Relaxed structures: GeBi4Te7

In GeBi4Te7, one Bi atom in 12 (site 1 of 2) was replaced by Mg or Hg. All runs used one cell of 36 atoms, in which the atoms and the lattice relaxed.

GeBi4Te7 (P-3m1), relaxed in LDA (SIESTA):
{"group": "P-3m1", "cell": {"a": 4.33, "c": 23.258}, "sites": [["Bi", "2d", "1/3", "2/3", 0.1575], ["Bi", "2d", "1/3", "2/3", 0.413], ["Ge", "1a", 0, 0, 0], ["Te", "1b", 0, 0, 0.5], ["Te", "2c", 0, 0, 0.2333], ["Te", "2d", "1/3", "2/3", 0.663], ["Te", "2d", "1/3", "2/3", 0.9308]]}

Mg substituting for Bi (site 1 of 2) in GeBi4Te7 (P-3m1), 1 in 12, relaxed in r2SCAN+rVV10 (VASP):
{"group": "P31m", "cell": {"a": 7.512, "c": 24.248}, "sites": [["Bi", "1a", 0, 0, 0.5867], ["Bi", "2b", "1/3", "2/3", 0.5865], ["Bi", "2b", "1/3", "2/3", 0.8429], ["Bi", "3c", 0, 0.6654, 0.1525], ["Bi", "3c", 0, 0.6669, 0.4155], ["Ge", "3c", 0, 0.3339, 0.9969], ["Mg", "1a", 0, 0, 0.8487], ["Te", "1a", 0, 0, 0.0654], ["Te", "1a", 0, 0, 0.343], ["Te", "2b", "1/3", "2/3", 0.0673], ["Te", "2b", "1/3", "2/3", 0.3431], ["Te", "3c", 0, 0.3183, 0.7789], ["Te", "3c", 0, 0.3338, 0.5004], ["Te", "3c", 0, 0.3339, 0.2252], ["Te", "3c", 0, 0.6669, 0.6585], ["Te", "3c", 0, 0.6809, 0.9309]]}

Mg substituting for Bi (site 1 of 2) in GeBi4Te7 (P-3m1), 1 in 12, relaxed in rev-vdW-DF2 (VASP):
{"group": "P31m", "cell": {"a": 7.552, "c": 23.89}, "sites": [["Bi", "1a", 0, 0, 0.5887], ["Bi", "2b", "1/3", "2/3", 0.5881], ["Bi", "2b", "1/3", "2/3", 0.8411], ["Bi", "3c", 0, 0.6664, 0.1548], ["Bi", "3c", 0, 0.6671, 0.4145], ["Ge", "3c", 0, 0.336, 0.9967], ["Mg", "1a", 0, 0, 0.8462], ["Te", "1a", 0, 0, 0.0662], ["Te", "1a", 0, 0, 0.3401], ["Te", "2b", "1/3", "2/3", 0.0681], ["Te", "2b", "1/3", "2/3", 0.3401], ["Te", "3c", 0, 0.3176, 0.7747], ["Te", "3c", 0, 0.334, 0.5006], ["Te", "3c", 0, 0.3341, 0.2292], ["Te", "3c", 0, 0.6667, 0.6621], ["Te", "3c", 0, 0.6809, 0.9286]]}

Mg substituting for Bi (site 1 of 2) in GeBi4Te7 (P-3m1), 1 in 12, relaxed in LDA (SIESTA):
{"group": "P31m", "cell": {"a": 7.445, "c": 23.291}, "sites": [["Bi", "1a", 0, 0, 0.5909], ["Bi", "2b", "1/3", "2/3", 0.589], ["Bi", "2b", "1/3", "2/3", 0.8405], ["Bi", "3c", 0, 0.6672, 0.4138], ["Bi", "3c", 0, 0.6674, 0.1559], ["Ge", "3c", 0, 0.3379, 0.9968], ["Mg", "1a", 0, 0, 0.8447], ["Te", "1a", 0, 0, 0.0658], ["Te", "1a", 0, 0, 0.337], ["Te", "2b", "1/3", "2/3", 0.0678], ["Te", "2b", "1/3", "2/3", 0.337], ["Te", "3c", 0, 0.3167, 0.7716], ["Te", "3c", 0, 0.3336, 0.5006], ["Te", "3c", 0, 0.3345, 0.2325], ["Te", "3c", 0, 0.6649, 0.6654], ["Te", "3c", 0, 0.6801, 0.9278]]}

Hg substituting for Bi (site 1 of 2) in GeBi4Te7 (P-3m1), 1 in 12, relaxed in r2SCAN+rVV10 (VASP):
{"group": "P31m", "cell": {"a": 7.535, "c": 24.458}, "sites": [["Bi", "1a", 0, 0, 0.5832], ["Bi", "2b", "1/3", "2/3", 0.584], ["Bi", "2b", "1/3", "2/3", 0.8526], ["Bi", "3c", 0, 0.6673, 0.4148], ["Bi", "3c", 0, 0.6739, 0.1549], ["Ge", "3c", 0, 0.3527, 0.0001], ["Hg", "1a", 0, 0, 0.8039], ["Te", "1a", 0, 0, 0.0722], ["Te", "1a", 0, 0, 0.3434], ["Te", "2b", "1/3", "2/3", 0.07], ["Te", "2b", "1/3", "2/3", 0.3435], ["Te", "3c", 0, 0.3337, 0.2269], ["Te", "3c", 0, 0.3349, 0.4993], ["Te", "3c", 0, 0.3591, 0.778], ["Te", "3c", 0, 0.6698, 0.655], ["Te", "3c", 0, 0.6732, 0.9368]]}

Hg substituting for Bi (site 1 of 2) in GeBi4Te7 (P-3m1), 1 in 12, relaxed in rev-vdW-DF2 (VASP):
{"group": "P31m", "cell": {"a": 7.573, "c": 23.968}, "sites": [["Bi", "1a", 0, 0, 0.5866], ["Bi", "2b", "1/3", "2/3", 0.587], ["Bi", "2b", "1/3", "2/3", 0.848], ["Bi", "3c", 0, 0.6678, 0.4142], ["Bi", "3c", 0, 0.6726, 0.1562], ["Ge", "3c", 0, 0.3496, 0.9982], ["Hg", "1a", 0, 0, 0.8142], ["Te", "1a", 0, 0, 0.0706], ["Te", "1a", 0, 0, 0.3403], ["Te", "2b", "1/3", "2/3", 0.0704], ["Te", "2b", "1/3", "2/3", 0.3405], ["Te", "3c", 0, 0.3348, 0.2306], ["Te", "3c", 0, 0.3349, 0.5006], ["Te", "3c", 0, 0.3518, 0.7725], ["Te", "3c", 0, 0.6695, 0.6605], ["Te", "3c", 0, 0.676, 0.9328]]}
